Relaxed structures: Pb2STe

In Pb2STe, every Pb atom was replaced by Ge, Cd or Sn. Each began in the structure of Pb2STe, and the atoms and the lattice relaxed within its symmetry.

Sn2STe (P4/mmm), unstable to distortion according to a learned potential, relaxed in rSCAN (VASP):
{"group": "P4/mmm", "cell": {"a": 4.33, "c": 6.127}, "sites": [["S", "1b", 0, 0, 0.5], ["Sn", "1a", 0, 0, 0], ["Sn", "1d", 0.5, 0.5, 0.5], ["Te", "1c", 0.5, 0.5, 0]]}

Sn2STe (P4/mmm), held on the lattice of Pb2STe, relaxed in r2SCAN (VASP):
{"group": "P4/mmm", "cell": {"a": 4.448, "c": 6.289}, "sites": [["S", "1b", 0, 0, 0.5], ["Sn", "1a", 0, 0, 0], ["Sn", "1d", 0.5, 0.5, 0.5], ["Te", "1c", 0.5, 0.5, 0]]}
